Monoclinic Si5C3Ge2 from first principles

The starting structure is that of SiC (F-43m), with 2/5 of the C replaced by Ge in one ordered arrangement.

We optimised the atoms and lattice with plane-wave PBE in VASP, keeping the symmetry. For comparison we relaxed it with the machine-learned potential MACE-MPA-0.

Computing times, on virtual CPUs of a shared server
Method | k-points | One run
PBE (VASP) | 10×10×10 | not given
r2SCAN (GPAW) | 10×10×10 | 25 min on 8 CPUs
MACE-MPA-0 | n/a | under 1 s on 1 CPU
One run is the wall time to compute the 10-atom cell from scratch, at fixed geometry with those k-points, plus any analysis of its bands, orbitals and charges, which differs between methods.

The density of states is a broadened average over interpolated bands, and can be 20% or more from the value at the Fermi level itself. The formation energy's elemental references include diamond-cubic C.

The crystal is monoclinic (Cm). Its primitive cell in POSCAR format:
Si5C3Ge2
1.0
0 -3.3335 0
-5.5792 1.6667 -0.0023
-1.5243 -1.6667 -7.5515
C Si Ge
3 5 2
Direct
0.018 0.9991 0.9631
0.3975 0.596 0.801
0.7792 0.1965 0.6382
0.8048 0.8049 0.1954
0.1616 0.3281 0.005
0.5454 0.935 0.8442
0.9197 0.5225 0.6832
0.333 0.1737 0.5077
0.1994 0.8056 0.4068
0.5915 0.3884 0.2054

Method | Formation energy (eV/atom) | Volume per atom (Å³) | Bulk modulus (GPa) | Density of states within 0.4 eV of E_F (states/eV per atom)
PBE | 0.153 | 14.04 | n/a | 0.13
MACE-MPA-0 | 0.110 | 13.90 | 130 | n/a

It has no band gap in PBE, and the states at the Fermi level are mainly Si p and Ge p. The tight-binding model GFN1-xTB has no result, as it failed a test of convergence.

At 0 K, MACE-MPA-0 finds no imaginary vibration in a supercell of 80 atoms. In PBE it is unstable against its elements.